Relaxed structures: Ag3VO4

In Ag3VO4, every V atom was replaced by P or Nb. Each began in the structure of Ag3VO4, and the atoms and the lattice relaxed within its symmetry.

Ag3VO4 (C2/c), relaxed in PBE (VASP):
{"group": "C2/c", "cell": {"a": 10.471, "b": 5.117, "c": 10.198, "beta": 116.35}, "sites": [["Ag", "4a", 0, 0, 0], ["Ag", "8f", 0.2438, 0.4579, 0.0981], ["O", "8f", 0.0987, 0.3599, 0.3955], ["O", "8f", 0.1134, 0.2431, 0.7039], ["V", "4e", 0, 0.4392, 0.75]]}

Ag3PO4 (C2/c), relaxed in PBE (VASP):
{"group": "C2/c", "cell": {"a": 10.265, "b": 4.998, "c": 10.075, "beta": 116.47}, "sites": [["Ag", "4a", 0, 0, 0], ["Ag", "8f", 0.2366, 0.4468, 0.0954], ["O", "8f", 0.0839, 0.3372, 0.3892], ["O", "8f", 0.1104, 0.3025, 0.7216], ["P", "4e", 0, 0.482, 0.75]]}

Ag3PO4 (C2/c), held on the lattice of Ag3VO4, relaxed in PBE (VASP):
{"group": "C2/c", "cell": {"a": 10.47, "b": 5.118, "c": 10.197, "beta": 116.34}, "sites": [["Ag", "4a", 0, 0, 0], ["Ag", "8f", 0.2407, 0.4532, 0.0955], ["O", "8f", 0.0898, 0.3869, 0.3837], ["O", "8f", 0.1015, 0.2562, 0.711], ["P", "4e", 0, 0.4365, 0.75]]}
